Relaxed structures: InAl2SbAs2

In InAl2SbAs2, a fraction x of the Al atoms was replaced by Ga. Every composition used one cell of 12 atoms with 4 of these sites, and the atoms and the lattice relaxed.

In2Al3GaSb2As4 (C2), relaxed in PBEsol (GPAW):
{"group": "C2", "cell": {"a": 5.96, "b": 17.894, "c": 5.96, "beta": 90.37}, "sites": [["Al", "2a", 0, 0.6552, 0], ["Al", "2b", 0, 0.1552, 0.5], ["Al", "2b", 0, 0.5035, 0.5], ["As", "4c", 0.2494, 0.4284, 0.7495], ["As", "4c", 0.2495, 0.5791, 0.2505], ["Ga", "2a", 0, 0.0035, 0], ["In", "2a", 0, 0.3416, 0], ["In", "2b", 0, 0.8417, 0.5], ["Sb", "4c", 0.2499, 0.7422, 0.7498]]}

InAlGaSbAs2 (C2), relaxed in r2SCAN (VASP):
{"group": "C2", "cell": {"a": 5.963, "b": 17.971, "c": 5.965, "beta": 90.34}, "sites": [["Al", "2a", 0, 0.6539, 0], ["Al", "2b", 0, 0.5034, 0.5], ["As", "4c", 0.2495, 0.4292, 0.7503], ["As", "4c", 0.2498, 0.0787, 0.7488], ["Ga", "2a", 0, 0.004, 0], ["Ga", "2b", 0, 0.1558, 0.5], ["In", "2a", 0, 0.3417, 0], ["In", "2b", 0, 0.842, 0.5], ["Sb", "4c", 0.2491, 0.7416, 0.7503]]}

InAlGaSbAs2 (C2), relaxed in PBEsol (GPAW):
{"group": "C2", "cell": {"a": 5.956, "b": 17.89, "c": 5.958, "beta": 90.25}, "sites": [["Al", "2a", 0, 0.6541, 0], ["Al", "2b", 0, 0.5034, 0.5], ["As", "4c", 0.2491, 0.4284, 0.7501], ["As", "4c", 0.2495, 0.079, 0.7486], ["Ga", "2a", 0, 0.0036, 0], ["Ga", "2b", 0, 0.1569, 0.5], ["In", "2a", 0, 0.3412, 0], ["In", "2b", 0, 0.8418, 0.5], ["Sb", "4c", 0.2484, 0.7422, 0.7508]]}

In2AlGa3Sb2As4 (C2), relaxed in PBEsol (GPAW):
{"group": "C2", "cell": {"a": 5.956, "b": 17.951, "c": 5.956, "beta": 90.41}, "sites": [["Al", "2b", 0, 0.1543, 0.5], ["As", "4c", 0.249, 0.5793, 0.2491], ["As", "4c", 0.2496, 0.9279, 0.2505], ["Ga", "2a", 0, 0.0037, 0], ["Ga", "2a", 0, 0.6568, 0], ["Ga", "2b", 0, 0.5036, 0.5], ["In", "2a", 0, 0.3418, 0], ["In", "2b", 0, 0.8414, 0.5], ["Sb", "4c", 0.2488, 0.242, 0.2507]]}

InGa2SbAs2 (C2), relaxed in r2SCAN (VASP):
{"group": "C2", "cell": {"a": 5.957, "b": 17.987, "c": 4.202, "beta": 134.84}, "sites": [["As", "2b", 0, 0.5791, 0.5], ["As", "2b", 0, 0.9289, 0.5], ["Ga", "2a", 0, 0.004, 0], ["Ga", "2a", 0, 0.6552, 0], ["In", "2a", 0, 0.3416, 0], ["Sb", "2b", 0, 0.2413, 0.5]]}

InGa2SbAs2 (started in C2), relaxed in PBEsol (GPAW):
{"group": "Imm2", "cell": {"a": 4.198, "b": 4.221, "c": 17.946}, "sites": [["As", "2b", 0, 0.5, 0.0792], ["As", "2b", 0, 0.5, 0.4279], ["Ga", "2a", 0, 0, 0.0037], ["Ga", "2a", 0, 0, 0.6558], ["In", "2a", 0, 0, 0.3415], ["Sb", "2b", 0, 0.5, 0.7419]]}
